Nb3Mo3GaGe (R3)

This crystal was derived from Nb3Mo3SnGe (R3) by replacing Sn by Ga.

The DFT code relaxed the cell in r2SCAN, with the DFT code's soft PAW datasets, plane waves to 500 eV, Gaussian smearing of 0.1 eV. A copy was also relaxed with the hybrid HISS, PBEsol and the machine-learned potential PET-OMAD-S.

Computing times, on virtual CPUs of a shared AMD EPYC server
Method | k-points | One run
r2SCAN | 8×8×8 | 2.1 min on 1 CPU
PBEsol | 8×8×8 | 65 s on 1 CPU
r2SCAN+rVV10 | 8×8×8 | 76 s on 1 CPU
HISS | 7×7×7 | 85 s on 6 CPUs
PET-OMAD-S | n/a | under 1 s on 1 CPU
One run is the wall time to compute the 8-atom cell from scratch, at fixed geometry with those k-points, plus any analysis of its bands, orbitals and charges, which differs between methods.

HISS tends to make a metal's bands too wide and its moments too large, so a GGA is often nearer to measurement. HISS is a doubly range-separated hybrid on PBE, with exact exchange only at middle range. The density of states is a broadened average over interpolated bands, and can be 20% or more from the value at the Fermi level itself.

Formation energy (eV/atom): r2SCAN gives −0.291, PBEsol gives −0.294, PET-OMAD-S gives −0.258
Volume per atom (Å³): r2SCAN gives 16.02, HISS gives 15.75, PBEsol gives 15.69, PET-OMAD-S gives 15.72
Bulk modulus (GPa): r2SCAN gives 212, PBEsol gives 218, PET-OMAD-S gives 188
Density of states at E_F (states/eV per atom): r2SCAN gives 0.60, HISS gives 0.28, PBEsol gives 0.65
Shear modulus (GPa): r2SCAN gives 107, PBEsol gives 109, PET-OMAD-S gives 88
Debye temperature from elasticity (K): r2SCAN gives 449, PBEsol gives 453, PET-OMAD-S gives 406
Highest phonon at Γ (cm⁻¹): PBEsol gives 274, PET-OMAD-S gives 243

It has no band gap in r2SCAN, and the states at the Fermi level are mainly Nb d and Mo d. It has none in HISS either.

At 0 K, PBEsol finds no imaginary vibration at the zone centre.

The crystal is trigonal (R3). Its primitive cell in fractional coordinates:
a, b, c = 5.041, 5.041, 5.041 Å; α, β, γ = 89.97°, 89.97°, 89.97°
Ge 0.2475 0.2475 0.2475
Nb 0.9995 0.746 0.2505
Nb 0.2505 0.9995 0.746
Nb 0.746 0.2505 0.9995
Mo 0.2499 0.4979 0.7469
Mo 0.7469 0.2499 0.4979
Mo 0.4979 0.7469 0.2499
Ga 0.7482 0.7482 0.7482